Relaxed structures: In2GaTe3

In In2GaTe3, one Te atom in 12 (next to 6 In) was replaced by S or I. All runs used one cell of 24 atoms, in which the atoms and the lattice relaxed.

S substituting for Te (next to 6 In) in In2GaTe3 (P-3m1), 1 in 12, relaxed in r2SCAN (VASP):
{"group": "P-3m1", "cell": {"a": 8.585, "c": 10.529}, "sites": [["Ga", "1a", 0, 0, 0], ["Ga", "3e", 0, 0.5, 0], ["In", "2d", "1/3", "2/3", 0.3253], ["In", "6i", 0.1602, 0.3205, 0.6666], ["S", "1b", 0, 0, 0.5], ["Te", "2d", "1/3", "2/3", 0.839], ["Te", "3f", 0, 0.5, 0.5], ["Te", "6i", 0.1665, 0.333, 0.1612]]}

S substituting for Te (next to 6 In) in In2GaTe3 (P-3m1), 1 in 12, relaxed in PBEsol (VASP):
{"group": "P-3m1", "cell": {"a": 8.488, "c": 10.397}, "sites": [["Ga", "1a", 0, 0, 0], ["Ga", "3e", 0, 0.5, 0], ["In", "2d", "1/3", "2/3", 0.3256], ["In", "6i", 0.1593, 0.3187, 0.666], ["S", "1b", 0, 0, 0.5], ["Te", "2d", "1/3", "2/3", 0.8406], ["Te", "3f", 0, 0.5, 0.5], ["Te", "6i", 0.1667, 0.3333, 0.1575]]}

I substituting for Te (next to 6 In) in In2GaTe3 (P-3m1), 1 in 12, relaxed in r2SCAN (VASP):
{"group": "P-3m1", "cell": {"a": 8.724, "c": 10.698}, "sites": [["Ga", "1a", 0, 0, 0], ["Ga", "3e", 0, 0.5, 0], ["I", "1b", 0, 0, 0.5], ["In", "2d", "1/3", "2/3", 0.3255], ["In", "6i", 0.1744, 0.3488, 0.6817], ["Te", "2d", "1/3", "2/3", 0.8496], ["Te", "3f", 0, 0.5, 0.5], ["Te", "6i", 0.1665, 0.3329, 0.1654]]}

I substituting for Te (next to 6 In) in In2GaTe3 (P-3m1), 1 in 12, relaxed in PBEsol (VASP):
{"group": "P-3m1", "cell": {"a": 8.572, "c": 10.627}, "sites": [["Ga", "1a", 0, 0, 0], ["Ga", "3e", 0, 0.5, 0], ["I", "1b", 0, 0, 0.5], ["In", "2d", "1/3", "2/3", 0.3256], ["In", "6i", 0.1738, 0.3477, 0.6808], ["Te", "2d", "1/3", "2/3", 0.8528], ["Te", "3f", 0, 0.5, 0.5], ["Te", "6i", 0.1664, 0.3328, 0.1602]]}
